Crystal record: NdReGe (P4/nmm)

This crystal was derived from NdMnGe (P4/nmm) by replacing Mn by Re.

We optimised the atoms and lattice with plane-wave PBEsol in VASP, keeping the symmetry. We then ran r2SCAN+SOC (VASP) on the result. For comparison we relaxed it with the machine-learned potential PET-OMat-S.

Computing times, on virtual CPUs of a shared Intel Xeon server
Method | k-points | One run
PBEsol (VASP) | 10×10×6 | 2.3 min on 16 CPUs
r2SCAN (VASP) | 10×10×6 | 8.3 min on 16 CPUs
TM (VASP) | 10×10×6 | 12 min on 6 CPUs
r2SCAN+SOC (VASP) | 10×10×6 | 79 min on 16 CPUs
PET-OMat-S | n/a | under 1 s on 1 CPU
One run is the wall time to compute the 6-atom cell from scratch, at fixed geometry with those k-points, plus any analysis of its bands, orbitals and charges, which differs between methods.

A machine-learned potential finds that this structure, once disturbed, distorts and gains at least 39 meV per atom. PBEsol: Without U the 4f levels lie too near the Fermi level. r2SCAN+SOC: Without U the 4f levels lie too near the Fermi level; the spins' axis needn't be the easy one; such a functional's orbital moments tend to be too small, by 30 to 50% in metallic Fe and Co and several times over in CoO; the orbital moments and any gap depend on which of an open shell's states the run finds, which needn't be the lowest. The density of states is a broadened average over interpolated bands, and can be 20% or more from the value at the Fermi level itself. Bulk NdReGe (NdReGe) was computed with parallel spins. At its relaxed geometry under PBEsol, one antiparallel start ends about 35 meV per magnetic atom higher, and no other order was tried.

{"space_group": "P4/nmm (No. 129, origin choice 1)", "abc_angstrom": [4.079, 4.079, 7.265], "angles": [90, 90, 90], "sites": [["Re", "2a", 0, 0, 0], ["Ge", "2c", 0, 0.5, 0.217], ["Nd", "2c", 0.5, 0, 0.3297]]}

Formation energy (eV/atom): PBEsol gives −0.310, PET-OMat-S gives −0.320
Spin moment per atom (μB): PBEsol gives 1.14, r2SCAN+SOC gives 1.11
Volume per atom (Å³): PBEsol gives 20.15, PET-OMat-S gives 21.06
Density of states within 0.4 eV of E_F (states/eV per atom): PBEsol gives 2.59, r2SCAN+SOC gives 1.31

It has no band gap in PBEsol, and the states at the Fermi level are mainly Nd f.

At 0 K, PET-OMat-S finds it unstable, with imaginary vibration at the zone centre (down to 116i cm⁻¹).